Relaxed structures: MnCoSi2

One point defect at a time was put into MnCoSi2: Co-on-Si antisite; Co-on-Mn antisite. The perfect cell has 32 atoms. Its lattice was held, and the atoms relaxed.

MnCoSi2 (P4/mmm), relaxed in r2SCAN (VASP):
{"group": "P4/mmm", "cell": {"a": 3.848, "c": 2.796}, "sites": [["Co", "1c", 0.5, 0.5, 0], ["Mn", "1a", 0, 0, 0], ["Si", "2e", 0, 0.5, 0.5]]}

A neutral Co-on-Si antisite in MnCoSi2 (P4/mmm), 32-atom cell, spin-polarized, relaxed in r2SCAN (VASP):
{"group": "Immm", "cell": {"a": 7.696, "b": 7.696, "c": 11.185}, "sites": [["Co", "2a", 0, 0, 0], ["Co", "8l", 0, 0.2491, 0.3762], ["Co", "8l", 0, 0.2538, 0.1287], ["Mn", "8m", 0.2464, 0.5, 0.3735], ["Mn", "8m", 0.2489, 0, 0.3755], ["Si", "2b", 0, 0.5, 0.5], ["Si", "2c", 0, 0, 0.5], ["Si", "2d", 0, 0.5, 0], ["Si", "4i", 0, 0, 0.2487], ["Si", "4j", 0, 0.5, 0.2496], ["Si", "8k", 0.25, 0.25, 0.25], ["Si", "8n", 0.2465, 0.2492, 0]]}

A neutral Co-on-Si antisite in MnCoSi2 (P4/mmm), 32-atom cell, spin-polarized, relaxed in PBEsol (Quantum ESPRESSO):
{"group": "Immm", "cell": {"a": 7.704, "b": 7.704, "c": 11.2}, "sites": [["Co", "2b", 0, 0.5, 0.5], ["Co", "8l", 0, 0.2486, 0.3707], ["Co", "8l", 0, 0.2503, 0.1236], ["Mn", "8m", 0.2479, 0, 0.1258], ["Mn", "8m", 0.2496, 0.5, 0.1246], ["Si", "2a", 0, 0, 0], ["Si", "2c", 0, 0, 0.5], ["Si", "2d", 0, 0.5, 0], ["Si", "4i", 0, 0, 0.2507], ["Si", "4j", 0, 0.5, 0.2522], ["Si", "8k", 0.25, 0.25, 0.25], ["Si", "8n", 0.2426, 0.2532, 0.5]]}

A neutral Co-on-Mn antisite in MnCoSi2 (P4/mmm), 32-atom cell, relaxed in r2SCAN (VASP):
{"group": "I4/mmm", "cell": {"a": 7.696, "c": 11.185}, "sites": [["Co", "2a", 0, 0, 0], ["Co", "8f", 0.25, 0.25, 0.25], ["Co", "8h", 0.2491, 0.2491, 0], ["Mn", "2b", 0, 0, 0.5], ["Mn", "4c", 0, 0.5, 0], ["Mn", "4d", 0, 0.5, 0.25], ["Mn", "4e", 0, 0, 0.2461], ["Si", "16n", 0, 0.25, 0.3747], ["Si", "16n", 0, 0.2529, 0.1255]]}

A neutral Co-on-Mn antisite in MnCoSi2 (P4/mmm), 32-atom cell, relaxed in PBEsol (Quantum ESPRESSO):
{"group": "I4/mmm", "cell": {"a": 7.704, "c": 11.2}, "sites": [["Co", "2a", 0, 0, 0], ["Co", "8f", 0.25, 0.25, 0.25], ["Co", "8h", 0.2492, 0.2492, 0], ["Mn", "2b", 0, 0, 0.5], ["Mn", "4c", 0, 0.5, 0], ["Mn", "4d", 0, 0.5, 0.25], ["Mn", "4e", 0, 0, 0.2464], ["Si", "16n", 0, 0.2501, 0.3748], ["Si", "16n", 0, 0.2525, 0.1255]]}
